Relaxed structures: ZnSiN2

In ZnSiN2, one Si atom in 8 was replaced by Ga, Ge or Bi. All runs used one cell of 32 atoms, in which the atoms and the lattice relaxed.

Ga substituting for Si in ZnSiN2 (Pna21), 1 in 8, relaxed in PBE:
32
Lattice="-5.3259 -0.0097 -5.0966 5.3245 0.0022 -5.0952 -0.0078 -6.3368 -5.1006" pbc="T T T"
Zn 0.451 -5.543 -12.763
N 2.366 -5.703 -12.024
N -0.348 -3.818 -11.974
Si 2.271 -5.55 -10.266
Si -3.068 -5.521 -10.208
Si -0.399 -3.968 -10.21
Zn -0.446 -0.794 -10.233
N -4.766 -5.374 -9.719
N 0.583 -5.364 -9.745
N 3.233 -4.15 -9.746
N -2.085 -4.133 -9.712
N 0.283 -2.553 -9.422
Zn 0.438 -5.54 -7.675
Zn -2.214 -3.955 -7.668
Zn 3.092 -3.97 -7.686
Si 0.412 -2.376 -7.668
Ga -2.27 -0.806 -7.674
Si 3.054 -0.79 -7.692
N 2.117 -2.218 -7.219
N -3.32 -2.345 -7.131
N -0.418 -0.945 -7.134
N -0.304 -3.777 -6.883
N 2.283 -5.589 -6.845
Si -0.398 -3.964 -5.129
Zn -3.132 -2.383 -5.113
Zn 2.208 -2.389 -5.135
Zn -0.434 -0.789 -5.106
N 2.965 -0.648 -4.494
N -2.37 -0.621 -4.354
N 0.284 -2.561 -4.333
Si 0.355 -2.406 -2.573
N -0.574 -0.967 -2.122

Ge substituting for Si in ZnSiN2 (Pna21), 1 in 8, relaxed in PBE:
32
Lattice="-5.31 -0.0045 -5.0916 5.3095 0.0016 -5.0911 -0.0039 -6.3293 -5.0932" pbc="T T T"
Zn 0.46 -5.525 -12.757
N 2.365 -5.703 -11.99
N -0.319 -3.798 -11.965
Si -3.051 -5.526 -10.197
Si 2.266 -5.53 -10.24
Si -0.392 -3.958 -10.208
Zn -0.433 -0.789 -10.231
N -4.743 -5.366 -9.72
N 0.58 -5.359 -9.731
N -2.081 -4.129 -9.715
N 3.229 -4.137 -9.732
N 0.28 -2.542 -9.42
Zn 0.427 -5.528 -7.668
Zn -2.203 -3.965 -7.666
Zn 3.1 -3.947 -7.673
Si 0.403 -2.378 -7.666
Ge -2.268 -0.802 -7.668
Si 3.04 -0.792 -7.676
N 2.093 -2.207 -7.199
N -3.274 -2.287 -7.143
N -0.481 -0.946 -7.147
N 2.308 -5.629 -6.859
N -0.299 -3.777 -6.876
Si -0.39 -3.957 -5.122
Zn -3.115 -2.388 -5.097
Zn 2.195 -2.393 -5.141
Zn -0.434 -0.786 -5.097
N 2.953 -0.642 -4.435
N 0.288 -2.549 -4.33
N -2.364 -0.624 -4.344
Si 0.361 -2.392 -2.574
N -0.574 -0.965 -2.108

Bi substituting for Si in ZnSiN2 (Pna21), 1 in 8, spin-polarized, relaxed in PBE:
32
Lattice="-5.4138 -0.0055 -5.164 5.405 0.0207 -5.1547 -0.0201 -6.3707 -5.1499" pbc="T T T"
Zn 0.494 -5.501 -12.912
N 2.41 -5.695 -12.207
N -0.43 -3.838 -12.091
Si 2.281 -5.524 -10.455
Zn -0.434 -0.768 -10.426
Si -3.156 -5.508 -10.275
Si -0.435 -3.963 -10.316
N 0.599 -5.342 -9.855
N 3.282 -4.171 -9.869
N -4.871 -5.395 -9.814
N -2.131 -4.134 -9.8
N 0.233 -2.53 -9.507
Zn 0.387 -5.525 -7.766
Zn -2.233 -3.995 -7.761
Zn 3.145 -3.97 -7.794
Bi -2.275 -0.841 -7.77
Si 3.099 -0.775 -7.801
Si 0.476 -2.389 -7.745
N 2.186 -2.237 -7.356
N -3.505 -2.529 -7.108
N -0.177 -0.907 -7.097
N 2.197 -5.471 -6.857
N -0.321 -3.754 -6.943
Zn 2.201 -2.438 -5.274
Si -0.418 -3.982 -5.179
Zn -3.222 -2.425 -5.096
Zn -0.398 -0.775 -5.084
N 2.99 -0.656 -4.784
N 0.279 -2.593 -4.355
N -2.415 -0.607 -4.427
Si 0.29 -2.472 -2.584
N -0.591 -0.976 -2.181
